Crystal record: HoCo4Sb12 (Im-3)

The starting structure is that of NdRu4Sb12 (Im-3), with Nd replaced by Ho, and Ru replaced by Co.

Method
VASP relaxed the atoms and the lattice in PBE, with PBE PAW potentials (Co, Sb, Ho_3), a 520 eV cutoff, Gaussian smearing of 0.1 eV and 4×4×4 k-points along the computed cell's own vectors. The spins are collinear and spin–orbit coupling is left out, so no moment has an orbital part. An atom's moment is the part within a sphere round it, so the atoms' moments needn't add up to the cell's.

Computing times, on virtual CPUs of a shared Intel Xeon server
Method | k-points | Work | Runs | Total CPU time
PBE (VASP) | 4×4×4 | 1 cell of 17 atoms, relaxed | 4 | 68 min
A total includes any relaxation, mostly from another method's geometry, and further runs for band edges, spin states, other properties or references, whose cells and meshes can differ.

The 4f electrons of Ho are frozen in the core, as in Ho³⁺, so no computed moment includes theirs. By Hund's rules the free ion has 10 μB, from spin and orbit together, and a crystal's field can lower that. The PBE formation energy is against the pure elements, each relaxed by the same method, and has no fitted corrections. In a test on known compounds, such values lay typically 0.05 eV per atom from measured enthalpies, and over 0.18 in one case of ten. It doesn't show whether the crystal is stable against other compounds.

Structure
The crystal is cubic, Im-3 (No. 204), with a = 9.195 Å. These and the sites are of the conventional cell, and the computed one has 17 atoms.

Element | Site | Position | Spin moment in PBE, without the 4f electrons of Ho (μB)
Co | 8c | 1/4, 1/4, 1/4 | 0.00
Sb | 24g | 0, 0.3311, 0.1604 | 0.00
Ho | 2a | 0, 0, 0 | 0.00

Results
Property | Method and value
Net spin moment of the 17-atom cell, without the 4f electrons of Ho | PBE gives 0.00 μB
Formation energy | PBE gives −0.218 eV/atom
Volume | PBE gives 22.87 Å³ per atom

In PBE the state given has no atom with a moment of 0.1 μB or more, and no gap or one of under 0.1 eV. Its spins started with sizes of 2.5 μB on Co. The crystal was first relaxed from a start with parallel spins, and two other patterns of signs were then tried at that geometry. Both ended with much the same moments as the first. An order that wasn't tried may lie lower. The relaxation kept the symmetry of the atoms and their starting spins. Any distortions of under 0.02 Å were then averaged out.